Relaxed structures: Ga3AlAsSb3

One point defect at a time was put into Ga3AlAsSb3: Al vacancy; Ga vacancy (site 1 of 3); Sb vacancy (site 2 of 3). The perfect cell has 32 atoms. Its lattice was held, and the atoms relaxed.

Ga3AlAsSb3 (P1), relaxed in r2SCAN:
32
Lattice="-7.0659 -6.402 0.0022 -5.779 2.134 -7.2763 8.3529 -2.134 -7.2806" pbc="T T T"
Ga 2.527 0 -14.446
Ga -1.141 -4.267 -12.723
As 1.29 0 -12.279
Ga -5.185 -4.268 -11.029
Ga 1.881 -2.134 -11.031
Sb -2.583 -4.269 -10.52
Sb 4.483 -2.135 -10.523
Sb -2.583 -0.001 -10.52
Al -1.968 -6.402 -9.104
Al -9.034 -4.268 -9.102
Al -1.968 -2.134 -9.104
Sb 0.648 -6.402 -8.638
Sb -6.418 -4.268 -8.636
Sb 0.648 -2.134 -8.638
Ga 1.24 -4.268 -7.168
Ga -5.826 -2.134 -7.166
Ga 1.24 0 -7.168
Sb -3.197 -6.402 -6.775
Sb -10.263 -4.268 -6.772
Sb 3.869 -4.268 -6.777
Sb -3.197 -2.134 -6.775
Ga -2.428 -4.267 -5.445
Ga 4.638 -2.133 -5.447
Ga -2.428 0.001 -5.445
As 0.003 -4.268 -5.001
As -7.063 -2.134 -4.999
As 0.003 0 -5.001
Ga -6.472 -4.268 -3.751
Ga 0.594 -2.134 -3.753
Sb -3.87 -4.269 -3.242
Al -3.255 -2.134 -1.825
Sb -0.639 -2.134 -1.359

Ga3AlAsSb3 (P1), relaxed in PBEsol:
32
Lattice="-7.0443 -6.3819 0.0029 -5.7605 2.1273 -7.256 8.3281 -2.1273 -7.2619" pbc="T T T"
Ga 2.518 0 -14.406
Ga -1.133 -4.253 -12.688
As 1.29 -0.001 -12.244
Ga -5.172 -4.254 -11.001
Ga 1.872 -2.127 -11.004
Sb -2.575 -4.256 -10.497
Sb 4.469 -2.129 -10.5
Sb -2.575 -0.001 -10.497
Al -1.958 -6.383 -9.077
Al -9.003 -4.255 -9.074
Al -1.958 -2.128 -9.077
Sb 0.652 -6.382 -8.616
Sb -6.392 -4.255 -8.613
Sb 0.652 -2.128 -8.616
Ga 1.234 -4.254 -7.147
Ga -5.811 -2.127 -7.144
Ga 1.234 0 -7.147
Sb -3.191 -6.381 -6.754
Sb -10.235 -4.254 -6.752
Sb 3.853 -4.254 -6.757
Sb -3.191 -2.126 -6.754
Ga -2.417 -4.253 -5.429
Ga 4.628 -2.126 -5.432
Ga -2.417 0.002 -5.429
As 0.006 -4.255 -4.985
As -7.039 -2.128 -4.982
As 0.006 -0.001 -4.985
Ga -6.456 -4.254 -3.742
Ga 0.588 -2.127 -3.745
Sb -3.859 -4.256 -3.238
Al -3.242 -2.128 -1.818
Sb -0.631 -2.128 -1.357

A neutral Al vacancy in Ga3AlAsSb3 (P1), 32-atom cell, relaxed in r2SCAN:
31
Lattice="-7.0659 -6.402 0.0022 -5.779 2.134 -7.2763 8.3529 -2.134 -7.2806" pbc="T T T"
Ga -1.157 -4.277 -12.639
As 1.29 -0.008 -12.28
Ga -5.118 -4.289 -11.025
Ga 1.966 -2.123 -11.016
Sb -2.581 -0.024 -10.554
Sb -2.514 -4.528 -10.373
Sb 4.562 -1.837 -10.351
Al -9.03 -4.272 -9.106
Al -1.959 -2.212 -9.121
Sb 0.333 -6.39 -8.665
Sb -6.401 -4.284 -8.644
Sb 0.667 -2.132 -8.639
Ga 1.196 -8.467 -7.196
Ga -5.718 -6.402 -7.167
Ga 1.195 -4.32 -7.197
Ga -5.825 -2.144 -7.162
Sb -3.012 -6.41 -7.066
Sb -10.275 -4.252 -6.778
Sb 3.846 -4.289 -6.776
Sb -3.188 -2.131 -6.753
Ga -2.444 -4.35 -5.491
Ga 4.631 -2.089 -5.508
Ga -2.455 0.025 -5.363
As 0.002 -4.276 -4.994
As -7.051 -2.129 -4.988
As 0.018 0.013 -5.009
Ga 0.579 -2.129 -3.754
Ga -6.559 -4.266 -3.693
Sb -3.92 -4.258 -3.254
Al -3.272 -2.059 -1.859
Sb -0.649 -2.122 -1.353

A neutral Al vacancy in Ga3AlAsSb3 (P1), 32-atom cell, relaxed in PBEsol:
31
Lattice="-7.0443 -6.3819 0.0029 -5.7605 2.1273 -7.256 8.3281 -2.1273 -7.2619" pbc="T T T"
Ga -1.158 -4.255 -12.565
As 1.29 -0.009 -12.246
Ga -5.082 -4.278 -10.993
Ga 1.984 -2.115 -10.978
Sb -2.568 -0.022 -10.542
Sb -2.486 -4.585 -10.275
Sb 4.575 -1.771 -10.269
Al -9.003 -4.257 -9.075
Al -1.958 -2.209 -9.111
Sb 0.251 -6.373 -8.666
Sb -6.374 -4.273 -8.623
Sb 0.668 -2.125 -8.617
Ga 1.185 -8.423 -7.184
Ga 1.177 -4.323 -7.191
Ga -5.688 -6.381 -7.146
Sb -2.974 -6.391 -7.127
Ga -5.804 -2.138 -7.139
Sb 3.825 -4.289 -6.762
Sb -10.25 -4.226 -6.744
Sb -3.17 -2.119 -6.731
Ga -2.435 -4.355 -5.494
Ga 4.616 -2.072 -5.521
Ga -2.456 0.03 -5.328
As 0.007 -4.27 -4.98
As -7.023 -2.118 -4.964
As 0.02 0.017 -4.999
Ga -6.549 -4.252 -3.668
Ga 0.573 -2.12 -3.749
Sb -3.906 -4.248 -3.26
Al -3.266 -2.049 -1.865
Sb -0.644 -2.112 -1.351

A neutral Ga vacancy (site 1 of 3) in Ga3AlAsSb3 (P1), 32-atom cell, relaxed in r2SCAN:
31
Lattice="-7.0659 -6.402 0.0022 -5.779 2.134 -7.2763 8.3529 -2.134 -7.2806" pbc="T T T"
Ga -1.168 -4.325 -12.771
As 1.369 -0.01 -12.378
Ga -5.222 -4.36 -11.032
Ga 1.829 -2.078 -11.044
Sb -2.581 -4.292 -10.517
Sb 4.463 -2.14 -10.535
Sb -2.604 0.01 -10.525
Al -1.883 -6.438 -9.1
Al -9.081 -4.259 -9.065
Al -1.972 -2.14 -9.111
Sb 0.747 -6.651 -8.578
Sb -6.447 -4.233 -8.611
Sb 0.647 -2.182 -8.625
Ga 1.249 -4.384 -7.177
Ga -5.845 -2.026 -7.178
Ga 1.238 -0.002 -7.164
Sb -3.182 -6.427 -6.783
Sb -10.519 -4.253 -6.837
Sb 3.89 -4.259 -6.776
Sb -3.202 -2.118 -6.77
Ga -2.459 0.08 -5.488
Ga -2.409 -4.278 -5.45
Ga 4.719 -2.133 -5.405
As 0.023 -4.31 -4.99
As -7.078 -2.114 -4.997
As -0.001 0.022 -5.011
Ga -6.489 -4.247 -3.727
Ga 0.536 -2.135 -3.73
Sb -3.847 -4.25 -3.242
Al -3.162 -2.106 -1.817
Sb -0.537 -1.86 -1.28

A neutral Ga vacancy (site 1 of 3) in Ga3AlAsSb3 (P1), 32-atom cell, relaxed in PBEsol:
31
Lattice="-7.0443 -6.3819 0.0029 -5.7605 2.1273 -7.256 8.3281 -2.1273 -7.2619" pbc="T T T"
Ga -1.178 -4.331 -12.756
As 1.411 -0.015 -12.415
Ga -5.206 -4.36 -11.011
Ga 1.818 -2.07 -11.034
Sb -2.569 -4.285 -10.494
Sb 4.454 -2.136 -10.51
Sb -2.595 0.023 -10.506
Al -1.847 -6.421 -9.074
Al -1.969 -2.127 -9.092
Al -9.072 -4.244 -9.005
Sb -6.429 -4.22 -8.597
Sb 0.651 -2.172 -8.611
Sb 0.782 -6.695 -8.5
Ga 1.236 -4.374 -7.17
Ga -5.835 -2.018 -7.167
Ga 1.234 0.001 -7.147
Sb -3.167 -6.409 -6.769
Sb -10.611 -4.242 -6.834
Sb 3.876 -4.243 -6.761
Sb -3.198 -2.11 -6.749
Ga -2.459 0.1 -5.487
Ga -2.391 -4.269 -5.43
Ga 4.727 -2.124 -5.39
As 0.036 -4.29 -4.968
As -7.064 -2.121 -4.985
As -0.006 0.032 -4.994
Ga -6.478 -4.235 -3.689
Ga 0.52 -2.117 -3.701
Sb -3.831 -4.235 -3.227
Al -3.119 -2.099 -1.804
Sb -0.495 -1.795 -1.222

A neutral Sb vacancy (site 2 of 3) in Ga3AlAsSb3 (P1), 32-atom cell, relaxed in r2SCAN:
31
Lattice="-7.0659 -6.402 0.0022 -5.779 2.134 -7.2763 8.3529 -2.134 -7.2806" pbc="T T T"
Ga -1.145 -4.113 -12.737
As 1.221 -0.013 -12.229
Ga -5.15 -4.277 -10.983
Ga 1.999 -2.096 -10.967
Sb -2.617 0.05 -10.566
Sb -2.476 -4.302 -10.475
Sb 4.69 -1.939 -10.402
Al -9.086 -4.196 -9.15
Al -1.967 -2.078 -9.151
Al -1.028 -6.175 -9.12
Sb -6.45 -4.28 -8.632
Sb 0.642 -2.177 -8.648
Ga 0.829 -4.575 -7.35
Ga 1.376 -0.03 -7.214
Ga -5.807 -2.151 -7.14
Sb -2.978 -6.38 -6.985
Sb 3.595 -4.302 -6.876
Ga -5.72 1.795 -6.906
Sb -3.182 -2.161 -6.781
Sb -10.191 -4.233 -6.742
Ga 4.531 -2.147 -5.556
Ga -2.54 -4.333 -5.377
Ga -2.39 -0.05 -5.43
As -0.083 -4.309 -4.967
As -7.055 -2.062 -4.986
As 0.05 0.016 -5.044
Ga 0.567 -2.123 -3.816
Ga -6.911 -4.242 -3.556
Sb -4.148 -4.217 -3.226
Al -3.342 -2.101 -1.834
Sb -0.694 -2.158 -1.394

A neutral Sb vacancy (site 2 of 3) in Ga3AlAsSb3 (P1), 32-atom cell, relaxed in PBEsol:
31
Lattice="-7.0443 -6.3819 0.0029 -5.7605 2.1273 -7.256 8.3281 -2.1273 -7.2619" pbc="T T T"
Ga 2.616 -0.309 -14.166
Ga -1.135 -4.086 -12.695
As 1.206 -0.014 -12.195
Ga -5.131 -4.272 -10.95
Ga 2.005 -2.082 -10.936
Sb -2.612 0.053 -10.545
Sb -2.459 -4.317 -10.432
Sb 4.689 -1.903 -10.353
Al -0.931 -6.15 -9.091
Al -9.062 -4.173 -9.125
Al -1.958 -2.074 -9.131
Sb -6.431 -4.269 -8.607
Sb 0.648 -2.183 -8.62
Ga 0.803 -4.596 -7.339
Ga 1.379 -0.034 -7.193
Ga -5.784 -2.144 -7.116
Sb -2.956 -6.359 -7.008
Sb 3.551 -4.293 -6.861
Sb -3.165 -2.159 -6.756
Sb -10.159 -4.213 -6.713
Ga 4.506 -2.136 -5.558
Ga -2.535 -4.338 -5.362
Ga -2.381 -0.047 -5.406
As -0.08 -4.303 -4.954
As -7.025 -2.054 -4.961
As 0.057 0.026 -5.025
Ga 0.557 -2.119 -3.808
Ga -6.915 -4.226 -3.531
Sb -4.161 -4.199 -3.228
Al -3.343 -2.091 -1.831
Sb -0.698 -2.156 -1.393
